Relaxed structures: Nb

In pure Nb, one Nb atom in 54 was replaced by Mn or Sb. All runs used one cell of 54 atoms, in which the atoms and the lattice relaxed.

Mn substituting for Nb in Nb (Im-3m), 1 in 54, relaxed in r2SCAN:
{"group": "Pm-3m", "cell": {"a": 9.884}, "sites": [["Mn", "1a", 0, 0, 0], ["Nb", "1b", 0.5, 0.5, 0.5], ["Nb", "6e", 0, 0, 0.3327], ["Nb", "6f", 0.1677, 0.5, 0.5], ["Nb", "8g", 0.1609, 0.1609, 0.1609], ["Nb", "8g", 0.3326, 0.3326, 0.3326], ["Nb", "12i", 0, 0.3328, 0.3328], ["Nb", "12j", 0.1666, 0.1666, 0.5]]}

Mn substituting for Nb in Nb (Im-3m), 1 in 54, relaxed in PBEsol:
{"group": "Pm-3m", "cell": {"a": 9.791}, "sites": [["Mn", "1a", 0, 0, 0], ["Nb", "1b", 0.5, 0.5, 0.5], ["Nb", "6e", 0, 0, 0.3318], ["Nb", "6f", 0.1675, 0.5, 0.5], ["Nb", "8g", 0.1618, 0.1618, 0.1618], ["Nb", "8g", 0.3328, 0.3328, 0.3328], ["Nb", "12i", 0, 0.3329, 0.3329], ["Nb", "12j", 0.1664, 0.1664, 0.5]]}

Mn substituting for Nb in Nb (Im-3m), 1 in 54, relaxed in r2SCAN+rVV10:
{"group": "Pm-3m", "cell": {"a": 9.857}, "sites": [["Mn", "1a", 0, 0, 0], ["Nb", "1b", 0.5, 0.5, 0.5], ["Nb", "6e", 0, 0, 0.3327], ["Nb", "6f", 0.1676, 0.5, 0.5], ["Nb", "8g", 0.161, 0.161, 0.161], ["Nb", "8g", 0.3326, 0.3326, 0.3326], ["Nb", "12i", 0, 0.3328, 0.3328], ["Nb", "12j", 0.1666, 0.1666, 0.5]]}

Mn substituting for Nb in Nb (Im-3m), 1 in 54, relaxed in HSE06:
{"group": "Pm-3m", "cell": {"a": 9.845}, "sites": [["Mn", "1a", 0, 0, 0], ["Nb", "1b", 0.5, 0.5, 0.5], ["Nb", "6e", 0, 0, 0.3343], ["Nb", "6f", 0.168, 0.5, 0.5], ["Nb", "8g", 0.1596, 0.1596, 0.1596], ["Nb", "8g", 0.3327, 0.3327, 0.3327], ["Nb", "12i", 0, 0.3329, 0.3329], ["Nb", "12j", 0.167, 0.167, 0.5]]}

Sb substituting for Nb in Nb (Im-3m), 1 in 54, relaxed in r2SCAN:
{"group": "Pm-3m", "cell": {"a": 9.916}, "sites": [["Nb", "1b", 0.5, 0.5, 0.5], ["Nb", "6e", 0, 0, 0.331], ["Nb", "6f", 0.1653, 0.5, 0.5], ["Nb", "8g", 0.1701, 0.1701, 0.1701], ["Nb", "8g", 0.3344, 0.3344, 0.3344], ["Nb", "12i", 0, 0.3337, 0.3337], ["Nb", "12j", 0.1659, 0.1659, 0.5], ["Sb", "1a", 0, 0, 0]]}

Sb substituting for Nb in Nb (Im-3m), 1 in 54, relaxed in PBEsol:
{"group": "Pm-3m", "cell": {"a": 9.823}, "sites": [["Nb", "1b", 0.5, 0.5, 0.5], ["Nb", "6e", 0, 0, 0.3314], ["Nb", "6f", 0.1654, 0.5, 0.5], ["Nb", "8g", 0.1702, 0.1702, 0.1702], ["Nb", "8g", 0.3344, 0.3344, 0.3344], ["Nb", "12i", 0, 0.3336, 0.3336], ["Nb", "12j", 0.166, 0.166, 0.5], ["Sb", "1a", 0, 0, 0]]}

Sb substituting for Nb in Nb (Im-3m), 1 in 54, relaxed in r2SCAN+rVV10:
{"group": "Pm-3m", "cell": {"a": 9.889}, "sites": [["Nb", "1b", 0.5, 0.5, 0.5], ["Nb", "6e", 0, 0, 0.3309], ["Nb", "6f", 0.1654, 0.5, 0.5], ["Nb", "8g", 0.17, 0.17, 0.17], ["Nb", "8g", 0.3345, 0.3345, 0.3345], ["Nb", "12i", 0, 0.3337, 0.3337], ["Nb", "12j", 0.1659, 0.1659, 0.5], ["Sb", "1a", 0, 0, 0]]}

Sb substituting for Nb in Nb (Im-3m), 1 in 54, relaxed in HSE06:
{"group": "Pm-3m", "cell": {"a": 9.875}, "sites": [["Nb", "1b", 0.5, 0.5, 0.5], ["Nb", "6e", 0, 0, 0.3303], ["Nb", "6f", 0.1654, 0.5, 0.5], ["Nb", "8g", 0.17, 0.17, 0.17], ["Nb", "8g", 0.3345, 0.3345, 0.3345], ["Nb", "12i", 0, 0.3338, 0.3338], ["Nb", "12j", 0.166, 0.166, 0.5], ["Sb", "1a", 0, 0, 0]]}
